Zr2CSn (R-3m)

This crystal was derived from Ti2CSn (R-3m) by replacing Ti by Zr.

r2SCAN: meta-GGA DFT (our DFT code), gave the structure
HSE06: hybrid DFT (our DFT code), relaxed for itself

Computing times, on virtual CPUs of a shared AMD EPYC server
Method | k-points | One run
r2SCAN (our DFT code) | 14×14×14 | 85 s on 1 CPU
r2SCAN+SOC (our DFT code) | 14×14×14 | 92 s on 2 CPUs
HSE06 (our DFT code) | 11×11×11 | 31 s on 8 CPUs
One run is the wall time to compute the 4-atom cell from scratch, at fixed geometry with those k-points, plus any analysis of its bands, orbitals and charges, which differs between methods.

The formation energy's elemental references include diamond-cubic C. The plasma energy is the unscreened one, from the bands' slopes on the Fermi surface, which was sampled on a fine grid of its own, and not on the k-mesh. It is not the plasmon's energy, which is shifted by transitions between bands. Among metals that have been measured, Drude fits to optical data mostly come within 10% of such values for simple and noble metals. They are up to about 40% lower for transition metals and their compounds, and lower still for strongly correlated ones. The mean over directions is a root mean square, and can be far from the value in any one direction: here the values in the basal plane and along c differ by a factor of up to 1.7. The resistivity is only the part that phonons cause in a perfect, ordered crystal, by the Boltzmann equation with harmonic phonons and no thermal expansion. In tests, half of 74 compounds measured 1.1 to 2 times r2SCAN's value, or 1.2 to 2.1 times PBEsol's, in part from their defects. A quarter measured more, carbides often several times as much, and a few about a third less than was computed. The mean over directions is the inverse of the mean conductivity, and is near a polycrystal's value. HSE06 tends to make a metal's bands too wide and its moments too large, so a GGA is often nearer to measurement.

Property | r2SCAN | HSE06
Formation energy (eV/atom) | −0.857 | −0.865
Volume per atom (Å³) | 18.24 | 18.04
Resistivity from phonons at 300 K (mean over directions), in μΩ cm | 25.9 | n/a
Drude plasma energy (mean over directions), in eV | 5.00 | n/a

It has no band gap in r2SCAN, and the states at the Fermi level are mainly Zr d. It has none in HSE06 either. VdW-DF2 in the program VASP disagrees on the volume per atom, giving 19.55 Å³.

A sample of this composition has been made, with a cell that fits P63/mmc (quoted by Manoun et al., 2009).

At 0 K, r2SCAN finds no imaginary vibration in a supercell of 500 atoms.

The crystal is trigonal (R-3m). Its primitive cell in POSCAR format:
Zr2CSn
1.0
-3.3909 0 0
1.6955 -2.9366 0
1.6955 0.9789 7.3288
C Zr Sn
1 2 1
Direct
0 0.5 0.5
0.445 0.2225 0.6675
0.555 0.7775 0.3325
0 0 0